Relaxed structures: Sr2TiSnO6

Films of Sr2TiSnO6 with (100) faces were cut to different thicknesses. Each has the bulk's composition, and bare surfaces. The in-plane lattice was held at the bulk's, and all atoms relaxed.

The (100) surface of Sr2TiSnO6 (I4/m), 5.6 Å film, relaxed in PBEsol (Quantum ESPRESSO):
20
Lattice="8.0241 0 0 0 5.5747 0 0 0 18.1793" pbc="T T F"
O 0 1.158 6.728
O 4.012 4.041 6.716
Sr 2.009 5.416 7.365
Sr 6.015 5.416 7.365
Ti 4.012 2.91 8.047
O 4.012 0.963 8.144
Sn 0 2.526 8.112
O 2.052 2.791 8.168
O 5.972 2.791 8.168
O 0 4.532 8.473
O 4.012 3.83 9.706
O 0 1.824 10.035
O 1.96 5.571 10.011
O 6.064 5.571 10.011
Sn 4.012 0.261 10.067
Ti 0 5.452 10.132
Sr 2.003 2.946 10.814
Sr 6.022 2.946 10.814
O 4.012 1.63 11.451
O 0 4.321 11.463

The (100) surface of Sr2TiSnO6 (I4/m), 8.4 Å film, relaxed in PBEsol (Quantum ESPRESSO):
30
Lattice="8.0241 0 0 0 5.5747 0 0 0 20.9718" pbc="T T F"
O 0 1.09 6.593
O 4.012 4.425 6.772
Sr 2.007 0.057 7.622
Sr 6.017 0.057 7.622
Sn 0 2.665 7.742
O 2.076 2.769 7.755
O 5.948 2.769 7.755
Ti 4.012 3.023 7.821
O 4.012 1.104 8.728
O 0 4.482 8.724
O 0 1.626 9.495
O 4.012 3.831 9.454
Ti 0 0 10.486
O 1.936 0 10.486
Sn 4.012 0 10.486
O 6.089 0 10.486
Sr 1.987 2.787 10.486
Sr 6.037 2.787 10.486
O 4.012 1.744 11.517
O 0 3.948 11.476
O 0 1.092 12.248
O 4.012 4.47 12.244
Ti 4.012 2.552 13.151
O 2.076 2.806 13.217
O 5.948 2.806 13.217
Sn 0 2.91 13.229
Sr 2.007 5.518 13.35
Sr 6.017 5.518 13.35
O 4.012 1.15 14.2
O 0 4.485 14.378

The (100) surface of Sr2TiSnO6 (I4/m), 11.2 Å film, relaxed in PBEsol (Quantum ESPRESSO):
40
Lattice="8.0241 0 0 0 5.5747 0 0 0 23.7642" pbc="T T F"
O 0 1.075 6.585
O 4.012 4.453 6.787
Sr 1.997 0.056 7.634
Sr 6.027 0.056 7.634
Sn 0 2.647 7.738
O 2.08 2.77 7.753
O 5.944 2.77 7.753
Ti 4.012 3.048 7.831
O 4.012 1.137 8.739
O 0 4.441 8.74
O 0 1.581 9.472
O 4.012 3.856 9.466
Sn 4.012 0.06 10.473
Sr 1.987 2.788 10.501
Sr 6.037 2.788 10.501
Ti 0 5.541 10.497
O 1.947 5.539 10.486
O 6.077 5.539 10.486
O 0 3.911 11.564
O 4.012 1.74 11.651
O 0 1.047 12.113
O 4.012 4.451 12.2
Sr 2.025 0 13.263
Sr 5.999 0 13.263
Sn 0 2.728 13.291
O 2.065 2.823 13.278
Ti 4.012 2.821 13.268
O 5.959 2.823 13.278
O 4.012 1.206 14.292
O 0 4.506 14.298
O 0 1.65 15.025
O 4.012 3.921 15.024
Ti 0 5.314 15.933
O 1.932 0.017 16.011
O 6.092 0.017 16.011
Sn 4.012 0.14 16.026
Sr 2.015 2.731 16.13
Sr 6.009 2.731 16.13
O 0 3.909 16.977
O 4.012 1.712 17.179
